Relaxed structures: YPdGe

Films of YPdGe with (110) faces were cut to different thicknesses. Each has the bulk's composition, and bare surfaces. Indices refer to the conventional cell of the ordered crystal (F-43m). The in-plane lattice was held at the bulk's, and all atoms relaxed.

The (110) surface of YPdGe (F-43m), 4.5 Å film, relaxed in PBE (VASP):
6
Lattice="6.4298 0 0 0 4.5465 0 0 0 15.2732" pbc="T T F"
Y 6.422 2.273 6.433
Pd 4.691 0 6.667
Ge 3.353 2.273 6.816
Ge 0.138 0 8.457
Pd 1.476 2.273 8.606
Y 3.208 0 8.84

The (110) surface of YPdGe (F-43m), 6.8 Å film, relaxed in PBE (VASP):
9
Lattice="6.4298 0 0 0 4.5465 0 0 0 17.5465" pbc="T T F"
Y 0.046 2.273 6.506
Pd 4.719 0 6.617
Ge 3.428 2.273 6.637
Y 3.104 0 8.773
Ge 6.354 0 8.773
Pd 1.481 2.273 8.773
Pd 4.719 0 10.93
Ge 3.428 2.273 10.909
Y 0.046 2.273 11.041

The (110) surface of YPdGe (F-43m), 9.1 Å film, relaxed in PBE (VASP):
12
Lattice="6.4298 0 0 0 4.5465 0 0 0 19.8197" pbc="T T F"
Y 0.016 2.273 6.514
Pd 4.657 0 6.634
Ge 3.473 2.273 6.734
Ge 6.387 0 8.68
Pd 1.591 2.273 8.661
Y 3.165 0 8.904
Y 6.38 2.273 10.916
Ge 3.172 2.273 11.14
Pd 4.806 0 11.159
Ge 0.258 0 13.086
Pd 1.442 2.273 13.186
Y 3.231 0 13.306

The (110) surface of YPdGe (F-43m), 11.4 Å film, relaxed in PBE (VASP):
15
Lattice="6.4298 0 0 0 4.5465 0 0 0 22.093" pbc="T T F"
Y 0.011 2.273 6.507
Pd 4.644 0 6.63
Ge 3.461 2.273 6.717
Ge 6.368 0 8.711
Pd 1.568 2.273 8.678
Y 3.154 0 8.913
Pd 4.919 0 11.046
Y 0.053 2.273 11.046
Ge 3.233 2.273 11.046
Y 3.154 0 13.18
Ge 6.368 0 13.382
Pd 1.568 2.273 13.415
Ge 3.461 2.273 15.376
Pd 4.644 0 15.463
Y 0.011 2.273 15.586
